Relaxed structures: Nb2Ru3Sn2

Shear strain was applied to Nb2Ru3Sn2 between [1-100] and [11-20]. The strain is the decrease of the right angle between them, in hundredths of a radian. Only the atoms relaxed in the strained cells.

Nb2Ru3Sn2 (R3m), relaxed in HSE06 (VASP):
{"group": "R3m", "cell": {"a": 4.415, "c": 21.418}, "sites": [["Nb", "3a", 0, 0, 0.5073], ["Nb", "3a", 0, 0, 0.9999], ["Ru", "3a", 0, 0, 0.1283], ["Ru", "3a", 0, 0, 0.3811], ["Ru", "3a", 0, 0, 0.8763], ["Sn", "3a", 0, 0, 0.2577], ["Sn", "3a", 0, 0, 0.7462]]}

Nb2Ru3Sn2 (R3m), relaxed in PBEsol (VASP):
{"group": "R3m", "cell": {"a": 4.416, "c": 21.397}, "sites": [["Nb", "3a", 0, 0, 0.0001], ["Nb", "3a", 0, 0, 0.5073], ["Ru", "3a", 0, 0, 0.1283], ["Ru", "3a", 0, 0, 0.3812], ["Ru", "3a", 0, 0, 0.8763], ["Sn", "3a", 0, 0, 0.2577], ["Sn", "3a", 0, 0, 0.746]]}

Nb2Ru3Sn2 (R3m), +0.75% shear strain between [1-100] and [11-20], relaxed in HSE06 (VASP):
7
Lattice="3.8155 -2.1933 0 -0.0166 -4.4153 0 -1.2663 2.2029 -7.1398" pbc="T T T"
Nb -1.283 -2.212 -7.138
Sn 0 -0.006 -5.52
Ru 2.533 -4.405 -4.491
Nb 1.266 -2.205 -3.727
Ru 0 0 -2.749
Sn 2.533 -4.404 -1.703
Ru 1.266 -2.197 -1.023

Nb2Ru3Sn2 (R3m), +0.75% shear strain between [1-100] and [11-20], relaxed in PBEsol (VASP):
7
Lattice="3.816 -2.1936 0 -0.0166 -4.4159 0 -1.2665 2.2032 -7.1326" pbc="T T T"
Sn 0 -0.006 -5.515
Ru 2.533 -4.406 -4.485
Nb 1.267 -2.205 -3.722
Ru 0 0 -2.745
Sn 2.533 -4.405 -1.698
Ru 1.267 -2.198 -1.025
Nb -0.017 -4.415 -0.001

Nb2Ru3Sn2 (R3m), +0.75% shear strain between [1-100] and [11-20], relaxed in r2SCAN (VASP):
7
Lattice="3.839 -2.2069 0 -0.0167 -4.4426 0 -1.2741 2.2165 -7.1855" pbc="T T T"
Sn 0 -0.006 -5.552
Ru 2.548 -4.433 -4.525
Nb 1.274 -2.218 -3.744
Ru 0 0 -2.766
Sn 2.548 -4.432 -1.721
Ru 1.274 -2.211 -1.026
Nb -0.017 -4.442 -0.001

Nb2Ru3Sn2 (R3m), +1.5% shear strain between [1-100] and [11-20], relaxed in HSE06 (VASP):
7
Lattice="3.8072 -2.179 0 -0.0331 -4.4153 0 -1.258 2.1981 -7.1398" pbc="T T T"
Nb 2.516 -4.395 -7.138
Sn 0 -0.011 -5.52
Ru 2.516 -4.396 -4.491
Nb 1.258 -2.202 -3.726
Ru 0 0 -2.749
Sn 2.516 -4.394 -1.703
Ru 1.258 -2.187 -1.023

Nb2Ru3Sn2 (R3m), +1.5% shear strain between [1-100] and [11-20], relaxed in PBEsol (VASP):
7
Lattice="3.8078 -2.1793 0 -0.0331 -4.4159 0 -1.2582 2.1984 -7.1326" pbc="T T T"
Sn 0 -0.012 -5.515
Ru 2.517 -4.396 -4.485
Nb 1.258 -2.202 -3.722
Ru 0 0 -2.745
Sn 2.516 -4.395 -1.698
Ru 1.258 -2.187 -1.025
Nb -0.033 -4.414 -0.001

Nb2Ru3Sn2 (R3m), +1.5% shear strain between [1-100] and [11-20], relaxed in r2SCAN (VASP):
7
Lattice="3.8307 -2.1924 0 -0.0333 -4.4426 0 -1.2658 2.2117 -7.1855" pbc="T T T"
Sn 0 -0.012 -5.552
Ru 2.532 -4.423 -4.525
Nb 1.266 -2.215 -3.743
Ru 0 0 -2.766
Sn 2.532 -4.421 -1.721
Ru 1.266 -2.201 -1.026
Nb -0.033 -4.441 -0.001

Nb2Ru3Sn2 (R3m), +2.25% shear strain between [1-100] and [11-20], relaxed in HSE06 (VASP):
7
Lattice="3.799 -2.1647 0 -0.0497 -4.4153 0 -1.2498 2.1933 -7.1398" pbc="T T T"
Nb 2.499 -4.385 -7.138
Sn 0 -0.017 -5.52
Ru 2.5 -4.386 -4.491
Nb 1.25 -2.199 -3.726
Ru 0 0 -2.749
Sn 2.5 -4.383 -1.703
Ru 1.25 -2.177 -1.023

Nb2Ru3Sn2 (R3m), +2.25% shear strain between [1-100] and [11-20], relaxed in PBEsol (VASP):
7
Lattice="3.7995 -2.1649 0 -0.0497 -4.4159 0 -1.2499 2.1936 -7.1326" pbc="T T T"
Sn 0 -0.018 -5.516
Ru 2.5 -4.386 -4.486
Nb 1.25 -2.199 -3.722
Ru 0 0 -2.745
Sn 2.5 -4.384 -1.698
Ru 1.25 -2.177 -1.025
Nb -0.05 -4.413 -0.001

Nb2Ru3Sn2 (R3m), +2.25% shear strain between [1-100] and [11-20], relaxed in r2SCAN (VASP):
7
Lattice="3.8224 -2.178 0 -0.05 -4.4426 0 -1.2575 2.2069 -7.1855" pbc="T T T"
Sn 0 -0.018 -5.552
Ru 2.515 -4.413 -4.525
Nb 1.257 -2.212 -3.743
Ru 0 0 -2.766
Sn 2.515 -4.41 -1.721
Ru 1.258 -2.191 -1.026
Nb -0.05 -4.44 0
